Relaxed structures: CaCd2P2

Films of CaCd2P2 with (11-20) faces were cut to different thicknesses. Each has the bulk's composition, and bare surfaces. The in-plane lattice was held at the bulk's, and all atoms relaxed.

CaCd2P2 (P-3m1), relaxed in PBE+D3(BJ) (CP2K):
{"group": "P-3m1", "cell": {"a": 4.271, "c": 6.946}, "sites": [["Ca", "1a", 0, 0, 0], ["Cd", "2d", "1/3", "2/3", 0.6366], ["P", "2d", "1/3", "2/3", 0.2347]]}

The (11-20) surface of CaCd2P2 (P-3m1), 4.3 Å film, relaxed in PBE+D3(BJ) (CP2K):
10
Lattice="6.9463 0 0 0 7.3988 0 0 0 15.1578" pbc="T T F"
P 5.243 1.323 6.39
P 1.704 6.076 6.39
Cd 2.566 1.166 6.621
Cd 4.381 6.233 6.621
Ca 0 3.699 6.876
Ca 0 0 8.281
Cd 4.381 2.534 8.537
Cd 2.566 4.865 8.537
P 1.704 2.377 8.767
P 5.243 5.022 8.767

The (11-20) surface of CaCd2P2 (P-3m1), 6.5 Å film, relaxed in PBE+D3(BJ) (CP2K):
15
Lattice="6.9463 0 0 0 7.3988 0 0 0 17.3156" pbc="T T F"
P 5.194 1.329 6.337
P 1.752 6.07 6.337
Cd 2.577 1.135 6.625
Ca 0 3.699 6.644
Cd 4.369 6.264 6.625
Ca 0 0 8.658
Cd 4.54 2.355 8.658
P 1.602 2.508 8.658
P 5.344 4.891 8.658
Cd 2.406 5.044 8.658
Cd 2.577 1.135 10.691
Ca 0 3.699 10.671
Cd 4.369 6.264 10.691
P 5.194 1.329 10.979
P 1.752 6.07 10.979

The (11-20) surface of CaCd2P2 (P-3m1), 8.6 Å film, relaxed in PBE+D3(BJ) (CP2K):
20
Lattice="6.9463 0 0 0 7.3988 0 0 0 19.4734" pbc="T T F"
P 5.205 1.328 6.394
P 1.742 6.071 6.394
Cd 2.581 1.145 6.638
Cd 4.366 6.254 6.638
Ca 0 3.699 6.713
Ca 0 0 8.518
Cd 4.459 2.435 8.653
P 1.613 2.485 8.665
P 5.333 4.913 8.665
Cd 2.487 4.964 8.653
P 5.333 1.214 10.809
Cd 2.487 1.265 10.82
Cd 4.459 6.134 10.82
P 1.613 6.185 10.809
Ca 0 3.699 10.955
Ca 0 0 12.76
Cd 4.366 2.554 12.835
Cd 2.581 4.845 12.835
P 1.742 2.372 13.079
P 5.205 5.027 13.079
